Zn4AuCu (P4/mmm)

This crystal was modelled from Pd4AuCu (P4/mmm) by replacing Pd by Zn.

The DFT code relaxed the cell in r2SCAN, with the DFT code's soft PAW datasets, plane waves to 500 eV, Gaussian smearing of 0.1 eV. A copy was also relaxed with PBEsol.

Computing times, on virtual CPUs of a shared Intel Xeon server
Method | k-points | One run
r2SCAN | 14×14×3 | 2.2 min on 1 CPU
PBEsol | 14×14×3 | 1.8 min on 1 CPU
r2SCAN+rVV10 | 14×14×3 | 43 s on 1 CPU
HSE06 | 12×12×3 | 2.6 min on 4 CPUs
HSE12s | 12×12×3 | 3.4 min on 4 CPUs
One run is the wall time to compute the 6-atom cell from scratch, at fixed geometry with those k-points, plus any analysis of its bands, orbitals and charges, which differs between methods.

The cell's proportions changed by 54% as it relaxed. A machine-learned potential finds that this structure, once disturbed, distorts and gains at least 21 meV per atom. The plasma energy is the unscreened one, from the bands' slopes on the Fermi surface, which was sampled on a fine grid of its own, and not on the k-mesh. It is not the plasmon's energy, which is shifted by transitions between bands. Among metals that have been measured, Drude fits to optical data mostly come within 10% of such values for simple and noble metals. They are up to about 40% lower for transition metals and their compounds, and lower still for strongly correlated ones. The mean over directions is a root mean square. Spin-orbit coupling can matter with Au: in tests on metals with 5d elements, it lowered the plasma energy by 5% typically and 17% at most. The product ρλ of resistivity and mean free path follows from the Fermi surface alone, which was sampled on a fine grid of its own, and not on the k-mesh. It assumes one mean free path λ for all electrons, and gives neither ρ nor λ by itself. The smaller it is, the less resistivity a thin film's or wire's surfaces add. As a guide to real films it is rough: among metals that have been measured, fits to resistivity against thickness match it for some, and are larger for most, at times tenfold. The mean over directions is a harmonic one, and can be far from the value in any one direction: here the values in the basal plane and along c differ by a factor of up to 1.7. Spin-orbit coupling can matter with Au: in tests on W and Pt, it raised ρλ by 10 to 25%.

The crystal is tetragonal (P4/mmm). Its primitive cell in fractional coordinates:
a, b, c = 3.147, 3.147, 8.495 Å; α, β, γ = 90°, 90°, 90°
Cu 0 0 0
Zn 0 0 0.3187
Zn 0 0 0.6813
Zn 0.5 0.5 0.1537
Zn 0.5 0.5 0.8463
Au 0.5 0.5 0.5

At 0 K, the machine-learned potential PET-MAD-S 1.6 finds it unstable, with imaginary vibration in a supercell of 24 atoms (down to 38i cm⁻¹).

Property | r2SCAN | PBEsol
Formation energy (eV/atom) | −0.097 | −0.101
Volume per atom (Å³) | 14.02 | 13.84
Drude plasma energy (mean over directions), in eV | 8.03 | 7.97
Resistivity times mean free path, ρλ (mean over directions), in 10⁻¹⁶ Ω m² | 10.45 | 9.99

It has no band gap in r2SCAN. It has none in HSE06 or HSE12s either.